Pb4CdSe5 (R-3m)

The starting structure is a calculated one from the Alexandria database (agm006089232).

Our DFT code relaxed the cell in HSE06, with our DFT code's soft PAW datasets, plane waves to 420 eV, Gaussian smearing of 0.02 eV. A copy was also relaxed with r2SCAN (our DFT code) and the machine-learned potential PET-OMat-S.

Computing times, on virtual CPUs of a shared AMD EPYC server
Method | k-points | One run
HSE06 (our DFT code) | 6×6×6 | 74 s on 12 CPUs
HSE06 (VASP) | 4×4×4 | not given
r2SCAN (our DFT code) | 6×6×6 | 2.1 min on 1 CPU
r2SCAN+rVV10 (our DFT code) | 6×6×6 | 56 s on 4 CPUs
HISS (our DFT code) | 4×4×4 | 50 s on 4 CPUs
PET-OMat-S | n/a | under 1 s on 1 CPU
One run is the wall time to compute the 10-atom cell from scratch, at fixed geometry with those k-points, plus any analysis of its bands, orbitals and charges, which differs between methods. Semilocal runs correct the energies, forces and stresses of HSE06 (VASP) for a coarse k-mesh, and a single run's time leaves them out.

Spin-orbit coupling is left out of the properties listed below, though the crystal holds Pb.

Property | HSE06 | r2SCAN | PET-OMat-S
Band gap (eV) | 0.88 | 0.76 | n/a
Formation energy (eV/atom) | −0.602 | −0.670 | −0.545
Volume per atom (Å³) | 27.99 | 28.06 | 28.68
Bulk modulus (GPa) | n/a | n/a | 48
Harmonic-mean hole mass (m_e) | n/a | 0.22 | n/a
Shear modulus (GPa) | n/a | n/a | 17

In HSE06 the gap is direct; the valence edge is mainly Se p and Pb s; the conduction edge is mainly Pb p and Se s. PBEsol in our DFT code disagrees on the band gap, giving 0.28 eV. N12 typically makes a semiconductor's gap 0.9 eV too narrow. N12 in the program VASP disagrees on the band gap, giving 0.49 eV.

At 0 K, PBEsol in our DFT code finds no imaginary vibration at the zone centre.

The crystal is trigonal (R-3m). Its primitive cell in extended XYZ format, in Å:
10
Lattice="-4.2957 0.0001 -0.0001 2.1479 -3.7203 0 2.1481 1.2402 17.517" pbc="T T T"
Se 2.148 -1.24 8.758
Se 0 0 5.143
Se 0 -2.48 12.373
Se 0 0 16.015
Se 0 -2.48 1.502
Cd 0 0 0
Pb 0 0 10.569
Pb 0 -2.48 6.948
Pb -2.148 -1.24 3.336
Pb 2.148 -1.24 14.181